Relaxed structures: KO3Cl

Shear strain was applied to KO3Cl between [100] and [010]. The strain is the decrease of the right angle between them, in hundredths of a radian. Only the atoms relaxed in the strained cells.

KO3Cl (P21/m), relaxed in RPBE (our DFT code):
{"group": "P2_1/m", "cell": {"a": 4.935, "b": 5.918, "c": 7.553, "beta": 105.48}, "sites": [["Cl", "2e", 0.1448, 0.25, 0.1909], ["K", "2e", 0.3365, 0.25, 0.7056], ["O", "2e", 0.3972, 0.25, 0.1127], ["O", "4f", 0.1699, 0.0435, 0.3141]]}

KO3Cl (P21/m), relaxed in r2SCAN+D4 (our DFT code):
{"group": "P2_1/m", "cell": {"a": 4.628, "b": 5.538, "c": 6.806, "beta": 107.48}, "sites": [["Cl", "2e", 0.055, 0.75, 0.1728], ["K", "2e", 0.3498, 0.75, 0.7112], ["O", "2e", 0.2821, 0.25, 0.8803], ["O", "4f", 0.1639, 0.5339, 0.3049]]}

KO3Cl (P21/m), +0.75% shear strain between [100] and [010], relaxed in PBEsol (VASP):
{"group": "P-1", "cell": {"a": 4.626, "b": 5.597, "c": 7.048, "alpha": 89.86, "beta": 70.97, "gamma": 89.57}, "sites": [["Cl", "2i", 0.0495, 0.7489, 0.8249], ["K", "2i", 0.3556, 0.7511, 0.2943], ["O", "2i", 0.1558, 0.5341, 0.6931], ["O", "2i", 0.1565, 0.9637, 0.6938], ["O", "2i", 0.2924, 0.2489, 0.1121]]}

KO3Cl (P21/m), +1.5% shear strain between [100] and [010], relaxed in PBEsol (VASP):
{"group": "P-1", "cell": {"a": 4.626, "b": 5.597, "c": 7.048, "alpha": 89.72, "beta": 70.97, "gamma": 89.14}, "sites": [["Cl", "2i", 0.05, 0.7483, 0.8251], ["K", "2i", 0.3551, 0.752, 0.2942], ["O", "2i", 0.1555, 0.533, 0.6936], ["O", "2i", 0.1577, 0.9625, 0.6937], ["O", "2i", 0.2919, 0.2469, 0.1117]]}

KO3Cl (P21/m), +2.25% shear strain between [100] and [010], relaxed in PBEsol (VASP):
{"group": "P-1", "cell": {"a": 4.626, "b": 5.597, "c": 7.048, "alpha": 89.58, "beta": 70.97, "gamma": 88.71}, "sites": [["Cl", "2i", 0.0503, 0.7474, 0.8251], ["K", "2i", 0.3549, 0.7531, 0.2942], ["O", "2i", 0.1551, 0.5319, 0.6934], ["O", "2i", 0.1584, 0.9613, 0.6938], ["O", "2i", 0.2917, 0.2455, 0.1115]]}

KO3Cl (P21/m), +2.25% shear strain between [100] and [010], relaxed in RPBE (our DFT code):
{"group": "P-1", "cell": {"a": 4.938, "b": 5.919, "c": 7.551, "alpha": 89.62, "beta": 74.51, "gamma": 88.71}, "sites": [["Cl", "2i", 0.1447, 0.2531, 0.809], ["K", "2i", 0.3366, 0.2464, 0.2945], ["O", "2i", 0.1694, 0.0477, 0.6851], ["O", "2i", 0.1707, 0.4607, 0.6863], ["O", "2i", 0.3968, 0.2465, 0.8875]]}

KO3Cl (P21/m), +2.25% shear strain between [100] and [010], relaxed in r2SCAN+D4 (our DFT code):
{"group": "P-1", "cell": {"a": 4.628, "b": 5.539, "c": 6.808, "alpha": 89.59, "beta": 72.5, "gamma": 88.71}, "sites": [["Cl", "2i", 0.0553, 0.7465, 0.8271], ["K", "2i", 0.3498, 0.7522, 0.2889], ["O", "2i", 0.1635, 0.5312, 0.6929], ["O", "2i", 0.1642, 0.9632, 0.6971], ["O", "2i", 0.2819, 0.2476, 0.1193]]}
